Relaxed structures: TaPtS2Se2

In TaPtS2Se2, one Ta atom in 4 was replaced by Fe or Nb. All runs used one cell of 24 atoms, in which the atoms and the lattice relaxed.

TaPtS2Se2 (P3m1), relaxed in r2SCAN+rVV10:
{"group": "P3m1", "cell": {"a": 3.526, "c": 11.666}, "sites": [["Pt", "1a", 0, 0, 0.5125], ["S", "1b", "1/3", "2/3", 0.6204], ["S", "1c", "2/3", "1/3", 0.8631], ["Se", "1b", "1/3", "2/3", 0.1258], ["Se", "1c", "2/3", "1/3", 0.3925], ["Ta", "1a", 0, 0, 0.9857]]}

TaPtS2Se2 (P3m1), relaxed in rVV10:
{"group": "P3m1", "cell": {"a": 3.589, "c": 11.581}, "sites": [["Pt", "1a", 0, 0, 0.4875], ["S", "1b", "1/3", "2/3", 0.377], ["S", "1c", "2/3", "1/3", 0.1388], ["Se", "1b", "1/3", "2/3", 0.8712], ["Se", "1c", "2/3", "1/3", 0.6109], ["Ta", "1a", 0, 0, 0.0147]]}

Fe substituting for Ta in TaPtS2Se2 (P3m1), 1 in 4, relaxed in r2SCAN+rVV10:
24
Lattice="3.5372 -6.1069 0.0081 -7.0539 0.0118 0.0008 0.0024 0.019 -11.5295" pbc="T T T"
Se -1.594 -0.927 -10.309
Se -3.541 -4.111 -10.108
Se -0.023 -4.051 -10.068
Se -5.275 -0.993 -10.06
Se -1.768 -5.073 -7.011
Se 1.755 -5.09 -7.02
Se -3.526 -2.022 -7.023
Se -0.017 -2.03 -7.022
Pt -1.773 -3.041 -5.612
Pt 1.753 -3.047 -5.629
Pt -3.543 0.013 -5.621
Pt -0.017 0.007 -5.626
S -3.544 -4.053 -4.361
S -0.001 -4.056 -4.356
S -5.31 -1.004 -4.369
S -1.78 -1 -4.359
S -1.735 -5.095 -1.629
S -3.567 -2.042 -1.578
S -0.038 -1.924 -1.474
S 1.918 -5.133 -1.351
Ta 1.651 -2.99 -0.247
Ta -3.651 0.002 -0.169
Fe -3.236 -6.033 -0.117
Ta -1.864 -3.199 -0.142

Fe substituting for Ta in TaPtS2Se2 (P3m1), 1 in 4, relaxed in rVV10:
24
Lattice="3.6049 -6.2144 0.0107 -7.1818 0.0162 0.0048 0.009 0.0281 -11.4246" pbc="T T T"
Se -1.607 -0.931 -10.193
Se -3.584 -4.175 -9.963
Se -0.001 -4.107 -9.931
Se -5.357 -0.997 -9.916
Se -1.8 -5.159 -6.986
Se 1.785 -5.183 -7.001
Se -3.589 -2.055 -7.003
Se -0.024 -2.065 -7.003
Pt -1.807 -3.091 -5.557
Pt 1.782 -3.101 -5.584
Pt -3.611 0.016 -5.57
Pt -0.022 0.007 -5.578
S -3.613 -4.12 -4.287
S 0.001 -4.122 -4.282
S -5.411 -1.018 -4.298
S -1.814 -1.012 -4.285
S -1.754 -5.18 -1.652
S -3.622 -2.077 -1.576
S -0.035 -1.943 -1.474
S 1.964 -5.212 -1.335
Ta 1.675 -3.03 -0.261
Ta -0.13 -6.203 -0.155
Fe -3.249 -6.118 -0.103
Ta -1.894 -3.274 -0.135

Nb substituting for Ta in TaPtS2Se2 (P3m1), 1 in 4, relaxed in r2SCAN+rVV10:
{"group": "P3m1", "cell": {"a": 7.058, "c": 11.649}, "sites": [["Nb", "1a", 0, 0, 0.0139], ["Pt", "1a", 0, 0, 0.4875], ["Pt", "3d", 0, 0.5, 0.4875], ["S", "1b", "1/3", "2/3", 0.1368], ["S", "1c", "2/3", "1/3", 0.3796], ["S", "3d", 0.1667, 0.3333, 0.3796], ["S", "3d", 0.337, 0.1685, 0.1374], ["Se", "1b", "1/3", "2/3", 0.6074], ["Se", "1c", "2/3", "1/3", 0.8739], ["Se", "3d", 0.1677, 0.3353, 0.8739], ["Se", "3d", 0.3333, 0.1667, 0.6074], ["Ta", "3d", 0.5004, 0.0008, 0.0146]]}

Nb substituting for Ta in TaPtS2Se2 (P3m1), 1 in 4, relaxed in rVV10:
{"group": "P3m1", "cell": {"a": 7.182, "c": 11.56}, "sites": [["Nb", "1a", 0, 0, 0.014], ["Pt", "1a", 0, 0, 0.4874], ["Pt", "3d", 0, 0.5, 0.4874], ["S", "1b", "1/3", "2/3", 0.1387], ["S", "1c", "2/3", "1/3", 0.3769], ["S", "3d", 0.1667, 0.3333, 0.3769], ["S", "3d", 0.3369, 0.1684, 0.1394], ["Se", "1b", "1/3", "2/3", 0.611], ["Se", "1c", "2/3", "1/3", 0.8707], ["Se", "3d", 0.1676, 0.3352, 0.8708], ["Se", "3d", 0.3333, 0.1666, 0.6109], ["Ta", "3d", 0.5006, 0.0011, 0.015]]}
